Relaxed structures: In2Al3P4Sb

Films of In2Al3P4Sb with (010) faces were cut to different thicknesses. Each has the bulk's composition, and bare surfaces. Indices refer to the conventional cell of the ordered crystal (Cm). The in-plane lattice was held at the bulk's, and all atoms relaxed.

The (010) surface of In2Al3P4Sb (Cm), 4.1 Å film, relaxed in HSE06:
20
Lattice="12.2356 -0.0101 0 -2.8079 9.5746 0 0 0 15.0416" pbc="T T F"
Sb -0.115 4.317 5.632
P 1.236 8.443 6.25
P 10.493 0.337 6.406
P 5.185 2.543 6.559
P 6.415 6.25 6.713
In -0.509 6.759 6.909
In 10.345 2.751 7.109
Al 3.617 0.941 7.201
Al 4.86 4.665 7.439
Al 1.599 3.64 7.496
Al 6.313 8.423 7.546
Al -2.662 9.457 7.603
Al 8.331 5.723 7.841
In 2.824 7.544 7.933
In 7.013 1.967 8.132
P 1.701 1.468 8.329
P 9.899 7.325 8.483
P 2.971 5.13 8.635
P 8.758 3.651 8.792
Sb 4.599 9.099 9.409

The (010) surface of In2Al3P4Sb (Cm), 4.1 Å film, relaxed in PBEsol:
20
Lattice="12.1907 0.0002 0 -2.7896 9.5493 0 0 0 15.0416" pbc="T T F"
Sb -0.103 4.317 5.664
P 1.215 8.42 6.255
P 10.473 0.353 6.369
P 5.138 2.542 6.517
P 6.393 6.24 6.642
In -0.506 6.736 6.973
In 10.321 2.748 7.13
Al 3.597 0.939 7.236
Al 4.854 4.662 7.434
Al 1.62 3.628 7.521
Al 6.321 8.403 7.521
Al -2.636 9.437 7.608
Al 8.297 5.714 7.806
In 2.831 7.522 7.912
In 6.984 1.962 8.069
P 1.692 1.466 8.399
P 9.839 7.316 8.524
P 2.983 5.128 8.672
P 8.705 3.645 8.787
Sb 4.597 9.091 9.378

The (010) surface of In2Al3P4Sb (Cm), 4.1 Å film, relaxed in r2SCAN:
20
Lattice="12.2478 -0.0136 0 -2.8135 9.585 0 0 0 15.0416" pbc="T T F"
Sb -0.12 4.32 5.619
P 1.241 8.455 6.244
P 10.493 0.333 6.417
P 5.196 2.544 6.569
P 6.416 6.254 6.738
In -0.502 6.764 6.902
In 10.355 2.754 7.109
Al 3.626 0.941 7.195
Al 4.861 4.664 7.446
Al 1.592 3.644 7.487
Al 6.309 8.43 7.555
Al -2.67 9.464 7.596
Al 8.344 5.726 7.847
In 2.824 7.554 7.933
In 7.029 1.965 8.14
P 1.699 1.468 8.304
P 9.913 7.33 8.472
P 2.962 5.133 8.624
P 8.772 3.656 8.798
Sb 4.597 9.106 9.423

The (010) surface of In2Al3P4Sb (Cm), 6.1 Å film, relaxed in HSE06:
30
Lattice="12.2356 -0.0101 0 -2.8079 9.5746 0 0 0 17.0832" pbc="T T F"
Sb 0.21 4.256 6.054
P 5.15 2.551 6.306
P 1.206 8.43 6.266
P 11.005 0.24 6.405
P 6.743 6.06 6.461
In 10.321 2.63 6.801
In -0.635 6.811 6.761
Al 3.505 1.022 6.934
Al 6.496 8.323 6.88
Al 4.863 4.754 6.962
P 1.818 1.452 8.542
In 6.431 2.195 8.542
P 8.639 3.488 8.542
Al 1.271 3.805 8.542
P 3.172 5.282 8.542
Al 7.911 5.77 8.542
P 9.829 7.249 8.542
In 2.264 7.745 8.542
Sb 4.632 9.156 8.542
Al 9.254 9.556 8.542
Al 3.505 1.022 10.149
Al 4.863 4.754 10.122
Al 6.496 8.323 10.203
In 10.321 2.63 10.282
In -0.635 6.811 10.322
P 6.743 6.06 10.623
P 11.005 0.24 10.678
P 5.15 2.551 10.778
P 1.206 8.43 10.817
Sb 0.21 4.256 11.029

The (010) surface of In2Al3P4Sb (Cm), 6.1 Å film, relaxed in PBEsol:
30
Lattice="12.1907 0.0002 0 -2.7896 9.5493 0 0 0 17.0832" pbc="T T F"
Sb 0.222 4.242 6.052
P 5.139 2.548 6.287
P 1.224 8.404 6.254
P 10.981 0.249 6.391
P 6.734 6.042 6.445
In 10.294 2.63 6.823
In -0.618 6.791 6.781
Al 3.499 1.019 6.945
Al 6.491 8.306 6.902
Al 4.85 4.748 6.976
Al 12.006 0.001 8.542
P 1.802 1.449 8.542
In 6.375 2.214 8.542
P 8.595 3.487 8.542
Al 1.249 3.797 8.542
P 3.146 5.278 8.542
Al 7.869 5.77 8.542
P 9.788 7.244 8.542
In 2.235 7.73 8.542
Sb 4.604 9.149 8.542
Al 3.499 1.019 10.138
Al 4.85 4.748 10.108
Al 6.491 8.306 10.181
In 10.294 2.63 10.26
In -0.618 6.791 10.302
P 6.734 6.042 10.638
P 10.981 0.249 10.692
P 5.139 2.548 10.796
P 1.224 8.404 10.829
Sb 0.222 4.242 11.031

The (010) surface of In2Al3P4Sb (Cm), 6.1 Å film, relaxed in r2SCAN:
30
Lattice="12.2478 -0.0136 0 -2.8135 9.585 0 0 0 17.0832" pbc="T T F"
Sb 0.214 4.257 6.049
P 5.147 2.555 6.303
P 1.204 8.441 6.262
P 11.017 0.235 6.407
P 6.744 6.067 6.462
In 10.333 2.63 6.801
In -0.636 6.814 6.758
Al 3.507 1.021 6.928
Al 6.5 8.33 6.874
Al 4.865 4.759 6.956
P 1.824 1.45 8.542
In 6.432 2.197 8.542
P 8.643 3.493 8.542
Al 1.277 3.804 8.542
P 3.176 5.285 8.542
Al 7.918 5.776 8.542
P 9.837 7.252 8.542
In 2.26 7.752 8.542
Sb 4.635 9.164 8.542
Al 9.267 9.56 8.542
Al 4.865 4.759 10.127
Al 3.507 1.021 10.156
Al 6.5 8.33 10.209
In 10.333 2.63 10.282
In -0.636 6.814 10.326
P 6.744 6.067 10.622
P 11.017 0.235 10.676
P 5.147 2.555 10.78
P 1.204 8.441 10.821
Sb 0.214 4.257 11.034

The (010) surface of In2Al3P4Sb (Cm), 8.2 Å film, relaxed in HSE06:
40
Lattice="12.2356 -0.0101 0 -2.8079 9.5746 0 0 0 19.1248" pbc="T T F"
Sb 0.21 4.269 5.97
P 5.122 2.534 6.276
P 1.206 8.389 6.265
P 11.006 0.288 6.416
P 6.762 6.078 6.453
In 10.382 2.672 6.932
In -0.604 6.775 6.901
Al 3.57 0.96 7.046
Al 6.55 8.329 6.963
Al 4.947 4.72 7.054
Al 1.419 3.74 8.327
In 6.535 2.123 8.358
In 2.387 7.628 8.399
Al 12.111 0.016 8.481
Al 7.949 5.802 8.479
P 1.897 1.4 8.63
P 8.643 3.524 8.56
P 3.28 5.209 8.616
P 9.839 7.279 8.606
Sb 4.705 9.112 8.607
P 10.802 0.417 10.509
P 5.126 2.496 10.519
Sb -0.009 4.33 10.517
P 6.611 6.182 10.495
Al 3.235 1.02 10.646
Al 4.589 4.808 10.644
P 1.121 8.317 10.565
In 9.909 2.836 10.726
In -0.987 6.915 10.767
Al 6.133 8.522 10.798
Al 8.284 5.742 12.079
Al -2.575 9.513 12.071
In 6.918 1.982 12.224
Al 1.836 3.547 12.162
In 2.861 7.465 12.193
P 2.048 1.296 12.671
P 3.485 5.08 12.708
P 9.835 7.317 12.848
P 8.728 3.597 12.86
Sb 4.924 9.051 13.155

The (010) surface of In2Al3P4Sb (Cm), 8.2 Å film, relaxed in PBEsol:
40
Lattice="12.1907 0.0002 0 -2.7896 9.5493 0 0 0 19.1248" pbc="T T F"
Sb 0.219 4.262 5.973
P 5.102 2.532 6.258
P 1.218 8.365 6.262
P 10.982 0.298 6.401
P 6.757 6.059 6.43
In -0.584 6.756 6.938
In 10.361 2.672 6.959
Al 6.549 8.308 6.981
Al 3.564 0.959 7.069
Al 4.941 4.713 7.071
In 6.497 2.13 8.348
Al 1.41 3.731 8.329
In 2.371 7.61 8.407
Al 12.058 0.034 8.481
Al 7.915 5.797 8.473
P 1.881 1.397 8.646
P 8.606 3.522 8.561
P 3.264 5.203 8.626
P 9.799 7.273 8.619
Sb 4.686 9.098 8.609
P 10.754 0.429 10.499
P 5.099 2.498 10.505
Sb -0.014 4.324 10.516
P 6.582 6.171 10.479
Al 4.568 4.809 10.643
P 1.115 8.297 10.564
Al 3.215 1.023 10.652
In 9.861 2.835 10.718
In -0.993 6.904 10.777
Al 6.111 8.506 10.796
Al 1.849 3.534 12.143
Al 8.264 5.734 12.055
Al -2.549 9.488 12.054
In 6.906 1.981 12.187
In 2.871 7.446 12.166
P 2.056 1.285 12.694
P 3.492 5.072 12.724
P 8.708 3.591 12.863
P 9.802 7.307 12.867
Sb 4.919 9.036 13.152

The (010) surface of In2Al3P4Sb (Cm), 8.2 Å film, relaxed in r2SCAN:
40
Lattice="12.2478 -0.0136 0 -2.8135 9.585 0 0 0 19.1248" pbc="T T F"
Sb 0.216 4.271 5.973
P 5.121 2.538 6.271
P 1.204 8.4 6.262
P 11.02 0.282 6.419
P 6.765 6.082 6.457
In 10.393 2.672 6.928
In -0.606 6.78 6.899
Al 6.554 8.335 6.949
Al 3.569 0.962 7.034
Al 4.948 4.724 7.043
Al 1.421 3.742 8.336
In 6.538 2.123 8.353
In 2.384 7.634 8.399
Al 12.127 0.012 8.483
Al 7.956 5.807 8.48
P 1.901 1.4 8.625
P 8.649 3.528 8.556
P 3.285 5.212 8.612
P 9.846 7.283 8.606
Sb 4.707 9.119 8.593
P 10.816 0.413 10.513
P 5.129 2.498 10.519
Sb -0.01 4.334 10.532
P 6.618 6.186 10.5
Al 3.239 1.021 10.645
Al 4.596 4.811 10.642
P 1.118 8.327 10.569
In 9.915 2.835 10.726
In -0.992 6.922 10.772
Al 6.139 8.528 10.789
Al 8.286 5.748 12.09
Al -2.583 9.523 12.081
In 6.925 1.981 12.226
Al 1.837 3.549 12.176
In 2.862 7.471 12.197
P 2.048 1.297 12.668
P 3.489 5.082 12.706
P 8.734 3.601 12.863
P 9.838 7.323 12.853
Sb 4.933 9.057 13.152
